Relaxed structures: In2Ga2P3As

One point defect at a time was put into In2Ga2P3As: As-on-P antisite (site 2 of 2); As vacancy; In-on-As antisite. The perfect cell has 32 atoms. Its lattice was held, and the atoms relaxed.

A neutral As-on-P antisite (site 2 of 2) in In2Ga2P3As (Pmm2), 32-atom cell, relaxed in PBEsol (VASP):
{"group": "Fmm2", "cell": {"a": 16.079, "b": 16.136, "c": 11.482}, "sites": [["As", "4a", 0, 0, 0.1147], ["As", "8b", 0.25, 0.25, 0.1141], ["As", "8c", 0, 0.2489, 0.6145], ["Ga", "8c", 0, 0.121, 0.4982], ["Ga", "8c", 0, 0.125, 0.9947], ["Ga", "16e", 0.2498, 0.1217, 0.9984], ["In", "8d", 0.1245, 0, 0.7479], ["In", "8d", 0.128, 0, 0.2512], ["In", "16e", 0.1254, 0.2496, 0.2562], ["P", "4a", 0, 0, 0.6144], ["P", "8d", 0.2492, 0, 0.6144], ["P", "16e", 0.1254, 0.1234, 0.3863], ["P", "16e", 0.1255, 0.1234, 0.8842]]}

A neutral As vacancy in In2Ga2P3As (Pmm2), 32-atom cell, spin-polarized, relaxed in PBEsol (VASP):
{"group": "Fmm2", "cell": {"a": 16.079, "b": 16.136, "c": 11.482}, "sites": [["As", "4a", 0, 0, 0.8661], ["As", "8d", 0.2351, 0, 0.3711], ["Ga", "8c", 0, 0.1295, 0.7488], ["Ga", "8c", 0, 0.1343, 0.2432], ["Ga", "16e", 0.2499, 0.1259, 0.7492], ["In", "8d", 0.0922, 0, 0.496], ["In", "8d", 0.1305, 0, 0.0039], ["In", "16e", 0.1264, 0.2475, 0.5006], ["P", "8b", 0.25, 0.25, 0.363], ["P", "8c", 0, 0.2495, 0.3685], ["P", "16e", 0.124, 0.1231, 0.635], ["P", "16e", 0.1256, 0.1264, 0.1353]]}
